Relaxed structures: Cd3SeTe2

In Cd3SeTe2, every Cd atom was replaced by Zn or Hg. Each began in the structure of Cd3SeTe2, and the atoms and the lattice relaxed within its symmetry.

Cd3SeTe2 (P3m1), relaxed in r2SCAN (our DFT code):
{"group": "P3m1", "cell": {"a": 4.539, "c": 11.112}, "sites": [["Cd", "1a", 0, 0, 0.0134], ["Cd", "1b", "1/3", "2/3", 0.32], ["Cd", "1c", "2/3", "1/3", 0.6661], ["Se", "1b", "1/3", "2/3", 0.081], ["Te", "1a", 0, 0, 0.7578], ["Te", "1c", "2/3", "1/3", 0.4116]]}

Cd3SeTe2 (P3m1), relaxed in OFR2 (VASP):
{"group": "P3m1", "cell": {"a": 4.497, "c": 11.008}, "sites": [["Cd", "1a", 0, 0, 0.0135], ["Cd", "1b", "1/3", "2/3", 0.3203], ["Cd", "1c", "2/3", "1/3", 0.666], ["Se", "1b", "1/3", "2/3", 0.0806], ["Te", "1a", 0, 0, 0.7579], ["Te", "1c", "2/3", "1/3", 0.4117]]}

Cd3SeTe2 (P3m1), relaxed in vdW-DF-cx (SIESTA):
{"group": "P3m1", "cell": {"a": 4.527, "c": 11.082}, "sites": [["Cd", "1a", 0, 0, 0.0139], ["Cd", "1b", "1/3", "2/3", 0.3198], ["Cd", "1c", "2/3", "1/3", 0.6661], ["Se", "1b", "1/3", "2/3", 0.0802], ["Te", "1a", 0, 0, 0.7582], ["Te", "1c", "2/3", "1/3", 0.4117]]}

Zn3SeTe2 (P3m1), relaxed in r2SCAN (our DFT code):
{"group": "P3m1", "cell": {"a": 4.224, "c": 10.328}, "sites": [["Se", "1b", "1/3", "2/3", 0.0825], ["Te", "1a", 0, 0, 0.757], ["Te", "1c", "2/3", "1/3", 0.4111], ["Zn", "1a", 0, 0, 0.0132], ["Zn", "1b", "1/3", "2/3", 0.3201], ["Zn", "1c", "2/3", "1/3", 0.6661]]}

Zn3SeTe2 (P3m1), relaxed in OFR2 (VASP):
{"group": "P3m1", "cell": {"a": 4.186, "c": 10.25}, "sites": [["Se", "1b", "1/3", "2/3", 0.0825], ["Te", "1a", 0, 0, 0.7569], ["Te", "1c", "2/3", "1/3", 0.4114], ["Zn", "1a", 0, 0, 0.0128], ["Zn", "1b", "1/3", "2/3", 0.3208], ["Zn", "1c", "2/3", "1/3", 0.6656]]}

Zn3SeTe2 (P3m1), relaxed in vdW-DF-cx (SIESTA):
{"group": "P3m1", "cell": {"a": 4.261, "c": 10.4}, "sites": [["Se", "1b", "1/3", "2/3", 0.0812], ["Te", "1a", 0, 0, 0.7579], ["Te", "1c", "2/3", "1/3", 0.4107], ["Zn", "1a", 0, 0, 0.0151], ["Zn", "1b", "1/3", "2/3", 0.3189], ["Zn", "1c", "2/3", "1/3", 0.6662]]}

Hg3SeTe2 (P3m1), relaxed in r2SCAN (our DFT code):
{"group": "P3m1", "cell": {"a": 4.561, "c": 11.153}, "sites": [["Hg", "1a", 0, 0, 0.0122], ["Hg", "1b", "1/3", "2/3", 0.3217], ["Hg", "1c", "2/3", "1/3", 0.6654], ["Se", "1b", "1/3", "2/3", 0.0819], ["Te", "1a", 0, 0, 0.7568], ["Te", "1c", "2/3", "1/3", 0.412]]}

Hg3SeTe2 (P3m1), relaxed in OFR2 (VASP):
{"group": "P3m1", "cell": {"a": 4.53, "c": 11.078}, "sites": [["Hg", "1a", 0, 0, 0.0122], ["Hg", "1b", "1/3", "2/3", 0.3219], ["Hg", "1c", "2/3", "1/3", 0.6655], ["Se", "1b", "1/3", "2/3", 0.0816], ["Te", "1a", 0, 0, 0.7568], ["Te", "1c", "2/3", "1/3", 0.4121]]}

Hg3SeTe2 (P3m1), relaxed in vdW-DF-cx (SIESTA):
{"group": "P3m1", "cell": {"a": 4.555, "c": 11.132}, "sites": [["Hg", "1a", 0, 0, 0.0127], ["Hg", "1b", "1/3", "2/3", 0.3216], ["Hg", "1c", "2/3", "1/3", 0.6658], ["Se", "1b", "1/3", "2/3", 0.0811], ["Te", "1a", 0, 0, 0.7568], ["Te", "1c", "2/3", "1/3", 0.4121]]}

Hg3SeTe2 (P3m1), held on the lattice of Cd3SeTe2, relaxed in r2SCAN (our DFT code):
{"group": "P3m1", "cell": {"a": 4.539, "c": 11.112}, "sites": [["Hg", "1a", 0, 0, 0.0123], ["Hg", "1b", "1/3", "2/3", 0.3215], ["Hg", "1c", "2/3", "1/3", 0.6653], ["Se", "1b", "1/3", "2/3", 0.0817], ["Te", "1a", 0, 0, 0.7571], ["Te", "1c", "2/3", "1/3", 0.4121]]}

Hg3SeTe2 (P3m1), held on the lattice of Cd3SeTe2, relaxed in OFR2 (VASP):
{"group": "P3m1", "cell": {"a": 4.497, "c": 11.007}, "sites": [["Hg", "1a", 0, 0, 0.0125], ["Hg", "1b", "1/3", "2/3", 0.3216], ["Hg", "1c", "2/3", "1/3", 0.6654], ["Se", "1b", "1/3", "2/3", 0.0812], ["Te", "1a", 0, 0, 0.7572], ["Te", "1c", "2/3", "1/3", 0.4122]]}

Hg3SeTe2 (P3m1), held on the lattice of Cd3SeTe2, relaxed in vdW-DF-cx (SIESTA):
{"group": "P3m1", "cell": {"a": 4.527, "c": 11.082}, "sites": [["Hg", "1a", 0, 0, 0.0129], ["Hg", "1b", "1/3", "2/3", 0.321], ["Hg", "1c", "2/3", "1/3", 0.6656], ["Se", "1b", "1/3", "2/3", 0.0807], ["Te", "1a", 0, 0, 0.7574], ["Te", "1c", "2/3", "1/3", 0.4123]]}
